Relaxed structures: Ni6GaSi

The amount of Pt in Ni6GaSi was varied, by putting it in place of one Ni atom (next to 8 Ni and 4 Si) in cells of 32, 16 and 8 atoms. In each cell the atoms and the lattice relaxed.

Pt substituting for Ni (next to 8 Ni and 4 Si) in Ni6GaSi (P4/mmm), 4.17% Pt, spin-polarized, relaxed in PBEsol (VASP):
{"group": "I4/mmm", "cell": {"a": 7.023, "c": 14.092}, "sites": [["Ga", "8f", 0.25, 0.25, 0.25], ["Ni", "2a", 0, 0, 0], ["Ni", "4c", 0, 0.5, 0], ["Ni", "4d", 0, 0.5, 0.25], ["Ni", "4e", 0, 0, 0.2489], ["Ni", "16n", 0, 0.2493, 0.121], ["Ni", "16n", 0, 0.2554, 0.3753], ["Pt", "2b", 0, 0, 0.5], ["Si", "8h", 0.2447, 0.2447, 0]]}

Pt substituting for Ni (next to 8 Ni and 4 Si) in Ni6GaSi (P4/mmm), 8.33% Pt, spin-polarized, relaxed in PBEsol (VASP):
{"group": "I4/mmm", "cell": {"a": 4.998, "c": 14.152}, "sites": [["Ga", "4d", 0, 0.5, 0.25], ["Ni", "2a", 0, 0, 0], ["Ni", "4e", 0, 0, 0.2508], ["Ni", "16m", 0.2452, 0.2452, 0.1247], ["Pt", "2b", 0, 0, 0.5], ["Si", "4c", 0, 0.5, 0]]}

Pt substituting for Ni (next to 8 Ni and 4 Si) in Ni6GaSi (P4/mmm), 16.7% Pt, spin-polarized, relaxed in PBEsol (VASP):
8
Lattice="3.5646 0 0 0 3.5646 0 0 0 7.1679" pbc="T T T"
Ga 0 0 0
Ni 1.782 1.782 0
Ni 1.782 0 1.748
Ni 0 1.782 1.748
Si 0 0 3.584
Pt 1.782 1.782 3.584
Ni 1.782 0 5.42
Ni 0 1.782 5.42
